Relaxed structures: ScAgO3

Hydrostatic pressure was applied to ScAgO3. The atoms and the lattice relaxed at each pressure.

ScAgO3 (P63cm), unstable to distortion according to a learned potential, relaxed in TPSS (VASP):
{"group": "P6_3cm", "cell": {"a": 6.172, "c": 11.383}, "sites": [["Ag", "6c", 0, 0.3302, 0.0006], ["O", "2a", 0, 0, 0.4527], ["O", "4b", "1/3", "2/3", 0.0422], ["O", "6c", 0, 0.3027, 0.1769], ["O", "6c", 0, 0.3679, 0.824], ["Sc", "2a", 0, 0, 0.2682], ["Sc", "4b", "1/3", "2/3", 0.2326]]}

ScAgO3 (P63cm), unstable to distortion according to a learned potential, relaxed in LDA (SIESTA):
{"group": "P6_3cm", "cell": {"a": 6.054, "c": 11.248}, "sites": [["Ag", "6c", 0, 0.3301, 0.0003], ["O", "2a", 0, 0, 0.4513], ["O", "4b", "1/3", "2/3", 0.0434], ["O", "6c", 0, 0.3029, 0.1773], ["O", "6c", 0, 0.3678, 0.8233], ["Sc", "2a", 0, 0, 0.2672], ["Sc", "4b", "1/3", "2/3", 0.2335]]}

ScAgO3 (P63cm), at 2 GPa, relaxed in PBE (GPAW):
{"group": "P6_3cm", "cell": {"a": 6.164, "c": 11.34}, "sites": [["Ag", "6c", 0, 0.3301, 0.0005], ["O", "2a", 0, 0, 0.451], ["O", "4b", "1/3", "2/3", 0.0428], ["O", "6c", 0, 0.3005, 0.1768], ["O", "6c", 0, 0.3722, 0.8244], ["Sc", "2a", 0, 0, 0.2667], ["Sc", "4b", "1/3", "2/3", 0.2333]]}

ScAgO3 (P63cm), at 2 GPa, relaxed in TPSS (VASP):
{"group": "P6_3cm", "cell": {"a": 6.142, "c": 11.35}, "sites": [["Ag", "6c", 0, 0.3302, 0.0005], ["O", "2a", 0, 0, 0.4528], ["O", "4b", "1/3", "2/3", 0.0421], ["O", "6c", 0, 0.3025, 0.1769], ["O", "6c", 0, 0.3682, 0.8241], ["Sc", "2a", 0, 0, 0.2683], ["Sc", "4b", "1/3", "2/3", 0.2328]]}

ScAgO3 (P63cm), at 2 GPa, relaxed in LDA (SIESTA):
{"group": "P6_3cm", "cell": {"a": 6.028, "c": 11.221}, "sites": [["Ag", "6c", 0, 0.33, 0.0002], ["O", "2a", 0, 0, 0.4511], ["O", "4b", "1/3", "2/3", 0.0435], ["O", "6c", 0, 0.3024, 0.1772], ["O", "6c", 0, 0.3686, 0.8234], ["Sc", "2a", 0, 0, 0.2671], ["Sc", "4b", "1/3", "2/3", 0.2337]]}

ScAgO3 (P63cm), at 4 GPa, relaxed in PBE (GPAW):
{"group": "P6_3cm", "cell": {"a": 6.134, "c": 11.31}, "sites": [["Ag", "6c", 0, 0.3301, 0.0004], ["O", "2a", 0, 0, 0.4512], ["O", "4b", "1/3", "2/3", 0.0426], ["O", "6c", 0, 0.3004, 0.1767], ["O", "6c", 0, 0.3722, 0.8244], ["Sc", "2a", 0, 0, 0.2669], ["Sc", "4b", "1/3", "2/3", 0.2334]]}

ScAgO3 (P63cm), at 4 GPa, relaxed in TPSS (VASP):
{"group": "P6_3cm", "cell": {"a": 6.114, "c": 11.319}, "sites": [["Ag", "6c", 0, 0.3302, 0.0005], ["O", "2a", 0, 0, 0.4529], ["O", "4b", "1/3", "2/3", 0.042], ["O", "6c", 0, 0.3023, 0.1768], ["O", "6c", 0, 0.3685, 0.8241], ["Sc", "2a", 0, 0, 0.2683], ["Sc", "4b", "1/3", "2/3", 0.2329]]}

ScAgO3 (P63cm), at 4 GPa, relaxed in LDA (SIESTA):
{"group": "P6_3cm", "cell": {"a": 6.003, "c": 11.197}, "sites": [["Ag", "6c", 0, 0.33, 0.0002], ["O", "2a", 0, 0, 0.4511], ["O", "4b", "1/3", "2/3", 0.0434], ["O", "6c", 0, 0.3022, 0.1771], ["O", "6c", 0, 0.3689, 0.8235], ["Sc", "2a", 0, 0, 0.2671], ["Sc", "4b", "1/3", "2/3", 0.2338]]}

ScAgO3 (P63cm), at 8 GPa, relaxed in PBE (GPAW):
{"group": "P6_3cm", "cell": {"a": 6.079, "c": 11.253}, "sites": [["Ag", "6c", 0, 0.33, 0.0004], ["O", "2a", 0, 0, 0.4515], ["O", "4b", "1/3", "2/3", 0.0423], ["O", "6c", 0, 0.3003, 0.1766], ["O", "6c", 0, 0.3722, 0.8245], ["Sc", "2a", 0, 0, 0.2673], ["Sc", "4b", "1/3", "2/3", 0.2335]]}

ScAgO3 (P63cm), at 8 GPa, relaxed in TPSS (VASP):
{"group": "P6_3cm", "cell": {"a": 6.063, "c": 11.262}, "sites": [["Ag", "6c", 0, 0.3301, 0.0004], ["O", "2a", 0, 0, 0.4531], ["O", "4b", "1/3", "2/3", 0.0418], ["O", "6c", 0, 0.3019, 0.1766], ["O", "6c", 0, 0.369, 0.8242], ["Sc", "2a", 0, 0, 0.2685], ["Sc", "4b", "1/3", "2/3", 0.2331]]}

ScAgO3 (P63cm), at 8 GPa, relaxed in LDA (SIESTA):
{"group": "P6_3cm", "cell": {"a": 5.957, "c": 11.151}, "sites": [["Ag", "6c", 0, 0.3299, 0.0001], ["O", "2a", 0, 0, 0.4511], ["O", "4b", "1/3", "2/3", 0.0435], ["O", "6c", 0, 0.3016, 0.1769], ["O", "6c", 0, 0.3696, 0.8236], ["Sc", "2a", 0, 0, 0.2672], ["Sc", "4b", "1/3", "2/3", 0.2339]]}
